Relaxed structures: YAgSeTe

One point defect at a time was put into YAgSeTe: Ag-on-Y antisite (next to 4 Se and 2 Te); Se-on-Ag antisite; Se interstitial. The perfect cell has 32 atoms. Its lattice was held, and the atoms relaxed.

A neutral Ag-on-Y antisite (next to 4 Se and 2 Te) in YAgSeTe (Cmm2), 32-atom cell, relaxed in r2SCAN:
32
Lattice="9.4574 0 0 0 10.3726 0 -4.7287 5.1863 8.8484" pbc="T T T"
Ag 2.37 2.559 0.104
Ag 7.087 2.559 0.104
Ag 2.37 7.814 0.104
Ag 7.087 7.814 0.104
Y 4.729 5.186 0.665
Y 0 10.373 0.781
Se 1.878 5.186 0.986
Se 7.579 5.186 0.986
Se 2.828 10.373 1.003
Se 6.629 10.373 1.003
Te 0 2.128 3.024
Te 4.729 3.053 2.992
Te 4.729 7.32 2.992
Te 0 8.244 3.024
Y 4.729 10.373 3.173
Y 0 5.186 3.279
Ag -2.362 7.732 4.55
Ag 2.362 7.732 4.55
Ag -2.362 13.013 4.55
Ag 2.362 13.013 4.55
Y 4.729 5.186 5.191
Y 0 10.373 5.271
Se -1.887 5.186 5.411
Se 1.887 5.186 5.411
Se -2.865 10.373 5.386
Se 2.865 10.373 5.386
Te 4.729 7.329 7.425
Te 0 8.171 7.425
Te 0 12.574 7.425
Te 4.729 13.416 7.425
Ag 0 5.186 7.667
Y 4.729 10.373 7.672

A neutral Ag-on-Y antisite (next to 4 Se and 2 Te) in YAgSeTe (Cmm2), 32-atom cell, relaxed in PBEsol:
32
Lattice="9.2365 0 0 0 10.0424 0 -4.6182 5.0212 8.8574" pbc="T T T"
Ag 2.283 2.497 0.05
Ag 6.954 2.497 0.05
Ag 2.283 7.546 0.05
Ag 6.954 7.546 0.05
Y 4.618 5.021 0.61
Y 0 10.042 0.687
Se 1.848 5.021 1.116
Se 7.388 5.021 1.116
Se 2.783 10.042 1.053
Se 6.454 10.042 1.053
Te 4.618 2.949 2.925
Te 4.618 7.094 2.925
Te 0 2.053 2.956
Te 0 7.989 2.956
Y 4.618 10.042 3.335
Y 0 5.021 3.404
Ag -2.306 2.555 4.48
Ag 2.306 2.555 4.48
Ag -2.306 7.487 4.48
Ag 2.306 7.487 4.48
Y 4.618 5.021 5.124
Y 0 10.042 5.196
Se -1.837 5.021 5.529
Se 1.837 5.021 5.529
Se -2.79 10.042 5.501
Se 2.79 10.042 5.501
Te 4.618 7.115 7.348
Te 4.618 12.97 7.348
Te 0 7.862 7.396
Te 0 12.223 7.396
Ag 0 5.021 7.76
Y 4.618 10.042 7.854

A neutral Se-on-Ag antisite in YAgSeTe (Cmm2), 32-atom cell, relaxed in r2SCAN:
32
Lattice="9.4574 0 0 0 10.3726 0 -4.7287 5.1863 8.8484" pbc="T T T"
Ag 2.364 7.779 0.067
Ag 2.364 2.593 0.382
Ag 7.093 7.779 0.404
Y 4.625 5.13 0.819
Y 0.104 10.429 0.819
Se 7.499 4.965 0.851
Se 6.687 10.594 0.851
Se 1.766 5.185 1.059
Se 2.963 10.374 1.059
Te 0.002 2.245 2.998
Te 4.726 2.941 2.998
Te 4.312 7.196 3.1
Se 7.093 7.779 3.089
Te 0.416 8.363 3.1
Y -0.394 5.379 3.245
Y 5.123 10.18 3.245
Ag 2.364 12.966 4.448
Ag -2.364 12.966 4.543
Y 4.657 5.027 5.243
Y 0.072 10.532 5.243
Se 1.756 5.155 5.345
Se 2.973 10.404 5.345
Ag 2.364 7.779 5.483
Se -1.979 5.013 5.555
Se -2.75 10.546 5.555
Te 4.908 7.282 7.355
Te -0.179 8.277 7.355
Y -0.025 5.204 7.643
Y 4.754 10.355 7.643
Te 0.111 12.519 7.585
Te 4.618 13.413 7.585
Ag 2.364 7.779 8.455

A neutral Se-on-Ag antisite in YAgSeTe (Cmm2), 32-atom cell, relaxed in PBEsol:
32
Lattice="9.2365 0 0 0 10.0424 0 -4.6182 5.0212 8.8574" pbc="T T T"
Ag 2.309 7.532 0.068
Ag 2.309 2.511 0.221
Ag 6.927 7.532 0.394
Y 4.501 4.968 0.756
Y 0.117 10.095 0.756
Se 7.31 4.793 0.937
Se 6.544 10.271 0.937
Se 1.719 4.984 1.149
Se 2.899 10.08 1.149
Te -0.021 2.19 2.926
Te 4.639 2.831 2.926
Te 4.127 7.001 3.05
Te 0.491 8.063 3.05
Se 6.927 7.532 3.08
Y -0.426 5.187 3.369
Y 5.045 9.876 3.369
Ag 2.309 2.511 4.365
Ag -2.309 12.553 4.497
Y 4.53 4.845 5.166
Y 0.088 10.219 5.166
Se 1.695 4.937 5.415
Se 2.923 10.127 5.415
Ag 2.309 7.532 5.465
Se -1.959 4.827 5.665
Se -2.659 10.237 5.665
Te 4.786 7.045 7.273
Te -0.168 8.019 7.273
Te 0.113 12.125 7.556
Te 4.505 12.981 7.556
Y -0.021 5.053 7.762
Y 4.639 10.011 7.762
Ag 2.309 7.532 8.463

A neutral Se interstitial in YAgSeTe (Cmm2), 32-atom cell, relaxed in r2SCAN:
33
Lattice="9.4574 0 0 0 10.3726 0 -4.7287 5.1863 8.8484" pbc="T T T"
Y 0.004 10.191 0.581
Y 4.825 5.072 0.796
Ag 3.08 7.876 0.841
Se 7.654 4.989 0.955
Se 1.959 5.201 0.961
Se 6.589 10.498 1.022
Se 2.891 10.555 1.023
Ag 7.197 7.732 1.609
Te 0.064 2.068 2.893
Te 0.204 8.244 2.925
Te 4.795 3.001 3.069
Te 4.804 7.162 3.093
Y 0.038 5.136 3.175
Y 4.768 10.288 3.204
Ag -2.211 2.628 4.407
Ag 2.356 2.632 4.356
Ag -2.185 7.857 4.521
Ag 2.486 7.787 4.705
Y 0.069 10.422 5.145
Se -1.814 5.278 5.332
Se 1.862 5.293 5.334
Se 2.909 10.294 5.378
Se -2.779 10.352 5.384
Y 4.755 4.852 5.46
Te 0.02 8.269 7.343
Te 4.774 7.295 7.361
Te 0.166 12.524 7.461
Te 3.257 13.196 7.52
Se -3.545 13.471 7.486
Y 4.827 10.518 7.624
Y -0.006 5.245 7.651
Ag 2.386 7.716 8.757
Ag -2.365 7.893 8.8

A neutral Se interstitial in YAgSeTe (Cmm2), 32-atom cell, relaxed in PBEsol:
33
Lattice="9.2365 0 0 0 10.0424 0 -4.6182 5.0212 8.8574" pbc="T T T"
Y -0.017 9.88 0.526
Y 4.713 4.868 0.738
Ag 3.114 7.668 0.837
Se 7.482 4.802 0.984
Se 1.926 5.012 1.047
Se 6.418 10.182 1.069
Se 2.786 10.28 1.122
Ag 7.04 7.486 1.581
Te 0.042 2.024 2.816
Te 0.257 7.989 2.867
Te 4.672 2.891 3.041
Te 4.7 6.87 3.094
Y 0.001 4.991 3.263
Y 4.659 9.919 3.289
Ag -2.166 2.544 4.389
Ag 2.269 2.556 4.351
Ag -2.096 7.63 4.432
Ag 2.446 7.552 4.651
Y 0.08 10.112 5.059
Se -1.807 5.127 5.393
Se 1.789 5.119 5.409
Se -2.694 10.023 5.437
Y 4.615 4.607 5.487
Se 2.845 10.003 5.461
Te 0.025 8.008 7.25
Te 4.671 7.088 7.295
Te 0.134 12.138 7.421
Te 3.129 12.785 7.546
Se -3.404 12.985 7.527
Y 4.755 10.189 7.713
Y -0.073 5.096 7.766
Ag 2.322 7.454 8.7
Ag -2.288 7.654 8.76
